Relaxed structures: WO3

In WO3, one W atom in 8 was replaced by Rh or Lu. All runs used one cell of 32 atoms, in which the atoms and the lattice relaxed.

WO3 (P4/nmm), relaxed in optPBE-vdW (VASP):
{"group": "P4/nmm", "origin": 2, "cell": {"a": 5.374, "c": 3.983}, "sites": [["O", "2c", 0.25, 0.25, 0.5096], ["O", "4d", 0, 0, 0], ["W", "2c", 0.25, 0.25, 0.0642]]}

Rh substituting for W in WO3 (P4/nmm), 1 in 8, spin-polarized, relaxed in r2SCAN (our DFT code):
{"group": "I4mm", "cell": {"a": 10.602, "c": 7.904}, "sites": [["O", "2a", 0, 0, 0.0074], ["O", "2a", 0, 0, 0.4905], ["O", "4b", 0, 0.5, 0.0074], ["O", "8c", 0.1239, 0.1239, 0.7458], ["O", "8c", 0.1263, 0.1263, 0.2503], ["O", "8c", 0.249, 0.249, 0.9962], ["O", "16e", 0.1244, 0.3746, 0.7527], ["Rh", "2a", 0, 0, 0.2668], ["W", "2a", 0, 0, 0.7864], ["W", "4b", 0, 0.5, 0.2873], ["W", "8c", 0.2485, 0.2485, 0.2172]]}

Rh substituting for W in WO3 (P4/nmm), 1 in 8, spin-polarized, relaxed in optPBE-vdW (VASP):
{"group": "I4mm", "cell": {"a": 10.763, "c": 7.908}, "sites": [["O", "2a", 0, 0, 0.5072], ["O", "2a", 0, 0, 0.9937], ["O", "4b", 0, 0.5, 0.0082], ["O", "8c", 0.1242, 0.1242, 0.2457], ["O", "8c", 0.1265, 0.1265, 0.7502], ["O", "8c", 0.2488, 0.2488, 0.4952], ["O", "16e", 0.124, 0.3745, 0.2525], ["Rh", "2a", 0, 0, 0.7654], ["W", "2a", 0, 0, 0.2814], ["W", "4b", 0, 0.5, 0.2836], ["W", "8c", 0.2472, 0.2472, 0.721]]}

Rh substituting for W in WO3 (P4/nmm), 1 in 8, spin-polarized, relaxed in PBEsol (SIESTA):
{"group": "I4mm", "cell": {"a": 10.686, "c": 7.776}, "sites": [["O", "2a", 0, 0, 0.5074], ["O", "2a", 0, 0, 0.9962], ["O", "4b", 0, 0.5, 0.0099], ["O", "8c", 0.1244, 0.1244, 0.2451], ["O", "8c", 0.1262, 0.1262, 0.7504], ["O", "8c", 0.2485, 0.2485, 0.4937], ["O", "16e", 0.1241, 0.3746, 0.2527], ["Rh", "2a", 0, 0, 0.7636], ["W", "2a", 0, 0, 0.2774], ["W", "4b", 0, 0.5, 0.2817], ["W", "8c", 0.2469, 0.2469, 0.7234]]}

Lu substituting for W in WO3 (P4/nmm), 1 in 8, spin-polarized, relaxed in r2SCAN (our DFT code):
{"group": "I4mm", "cell": {"a": 10.728, "c": 8.116}, "sites": [["Lu", "2a", 0, 0, 0.2517], ["O", "2a", 0, 0, 0.5232], ["O", "2a", 0, 0, 0.9906], ["O", "4b", 0, 0.5, 0.4941], ["O", "8c", 0.1231, 0.1231, 0.7356], ["O", "8c", 0.1375, 0.1375, 0.2877], ["O", "8c", 0.2344, 0.2344, 0.0015], ["O", "16e", 0.1214, 0.3735, 0.7445], ["W", "2a", 0, 0, 0.7744], ["W", "4b", 0, 0.5, 0.2804], ["W", "8c", 0.2482, 0.2482, 0.214]]}

Lu substituting for W in WO3 (P4/nmm), 1 in 8, spin-polarized, relaxed in PBEsol (our DFT code) (doubtful):
{"group": "I4mm", "cell": {"a": 10.784, "c": 8.02}, "sites": [["Lu", "2a", 0, 0, 0.7665], ["O", "2a", 0, 0, 0.0318], ["O", "2a", 0, 0, 0.4993], ["O", "4b", 0, 0.5, 0.4934], ["O", "8c", 0.1236, 0.1236, 0.2472], ["O", "8c", 0.1374, 0.1374, 0.7762], ["O", "8c", 0.2416, 0.2416, 0.4972], ["O", "16e", 0.1213, 0.3735, 0.2427], ["W", "2a", 0, 0, 0.2789], ["W", "4b", 0, 0.5, 0.2752], ["W", "8c", 0.25, 0.25, 0.2155]]}
